Relaxed structures: BaCa4Te5

One point defect at a time was put into BaCa4Te5: Ca vacancy (site 2 of 2); Te vacancy (next to 6 Ca). The perfect cell has 30 atoms. Its lattice was held, and the atoms relaxed.

BaCa4Te5 (C2/m), relaxed in r2SCAN (VASP):
{"group": "C2/m", "cell": {"a": 15.31, "b": 4.611, "c": 11.332, "beta": 119.49}, "sites": [["Ba", "2a", 0, 0, 0], ["Ca", "4i", 0.0965, 0.5, 0.3997], ["Ca", "4i", 0.2015, 0, 0.7928], ["Te", "2c", 0, 0, 0.5], ["Te", "4i", 0.1094, 0.5, 0.8908], ["Te", "4i", 0.2055, 0, 0.3139]]}

A neutral Ca vacancy (site 2 of 2) in BaCa4Te5 (C2/m), 30-atom cell, spin-polarized, relaxed in r2SCAN (VASP):
29
Lattice="7.6548 -6.9168 -0.0003 7.6548 6.9168 -0.0003 -5.5786 0 9.8639" pbc="T T T"
Te 5.39 -4.593 1.089
Te 5.366 0 1.069
Te 5.39 4.593 1.089
Ca 3.417 -2.297 2.078
Ca 11.087 0 2.061
Ca 3.417 2.297 2.078
Te 9.042 -2.299 3.079
Te 1.41 0 3.117
Te 9.042 2.299 3.079
Ca 6.937 -4.632 3.93
Ca 6.863 0 3.946
Ca 6.937 4.632 3.93
Te 4.896 -2.342 4.925
Te 12.507 0 4.937
Te 4.896 2.342 4.925
Ca 2.817 -4.573 5.915
Ca 2.817 4.573 5.915
Te 0.592 -2.386 6.755
Te 8.351 0 6.756
Te 0.592 2.386 6.755
Ca 6.273 -2.269 7.82
Ca -1.312 0 7.791
Ca 6.273 2.269 7.82
Te 4.363 -4.622 8.794
Te 4.363 4.622 8.794
Te 4.441 0 8.916
Ba 2.087 -2.275 9.794
Ba 2.087 2.275 9.794
Ba 9.727 0 9.86

A neutral Ca vacancy (site 2 of 2) in BaCa4Te5 (C2/m), 30-atom cell, spin-polarized, relaxed in PBEsol (VASP) (doubtful):
29
Lattice="7.5398 -6.8193 0.0004 7.5398 6.8193 0.0004 -5.4938 0 9.7138" pbc="T T T"
Ba 15.071 0 0.001
Te 5.28 0 1.047
Te 5.288 -4.522 1.062
Te 5.288 4.522 1.062
Ca 10.91 0 2.048
Ca 3.344 -2.252 2.063
Ca 3.344 2.252 2.063
Te 8.896 -2.26 3.041
Te 8.896 2.26 3.041
Te 1.362 0 3.074
Ca 6.823 -4.565 3.86
Ca 6.739 0 3.883
Ca 6.823 4.565 3.86
Te 4.818 -2.308 4.86
Te 12.317 0 4.867
Te 4.818 2.308 4.86
Ca 2.787 -4.506 5.833
Ca 2.787 4.506 5.833
Te 0.613 -2.338 6.635
Te 8.236 0 6.646
Te 0.613 2.338 6.635
Ca 6.199 -2.25 7.693
Ca -1.267 0 7.669
Ca 6.199 2.25 7.693
Te 4.31 -4.562 8.666
Te 4.31 4.562 8.666
Te 4.395 0 8.785
Ba 2.061 -2.243 9.644
Ba 2.061 2.243 9.644

A neutral Te vacancy (next to 6 Ca) in BaCa4Te5 (C2/m), 30-atom cell, spin-polarized, relaxed in r2SCAN (VASP) (doubtful: the run may have ended in a false, metastable or unconverged electronic or spin state):
{"group": "C2/m", "cell": {"a": 15.31, "b": 13.834, "c": 11.332, "beta": 119.49}, "sites": [["Ba", "2a", 0, 0, 0], ["Ba", "4g", 0, 0.3329, 0], ["Ca", "4i", 0.0969, 0.5, 0.4005], ["Ca", "4i", 0.2088, 0, 0.8067], ["Ca", "8j", 0.0997, 0.1729, 0.3953], ["Ca", "8j", 0.2017, 0.3336, 0.7936], ["Te", "4h", 0, 0.3315, 0.5], ["Te", "4i", 0.1079, 0.5, 0.888], ["Te", "4i", 0.2039, 0, 0.3155], ["Te", "8j", 0.1079, 0.1661, 0.887], ["Te", "8j", 0.2086, 0.3359, 0.3141]]}

A neutral Te vacancy (next to 6 Ca) in BaCa4Te5 (C2/m), 30-atom cell, spin-polarized, relaxed in PBEsol (VASP):
{"group": "C2/m", "cell": {"a": 15.08, "b": 13.639, "c": 11.16, "beta": 119.49}, "sites": [["Ba", "2a", 0, 0, 0], ["Ba", "4g", 0, 0.3331, 0], ["Ca", "4i", 0.0963, 0.5, 0.3999], ["Ca", "4i", 0.2094, 0, 0.8074], ["Ca", "8j", 0.0993, 0.1733, 0.3942], ["Ca", "8j", 0.2025, 0.3337, 0.7937], ["Te", "4h", 0, 0.3315, 0.5], ["Te", "4i", 0.1082, 0.5, 0.8881], ["Te", "4i", 0.2037, 0, 0.3161], ["Te", "8j", 0.1085, 0.1663, 0.8878], ["Te", "8j", 0.2087, 0.3362, 0.3146]]}
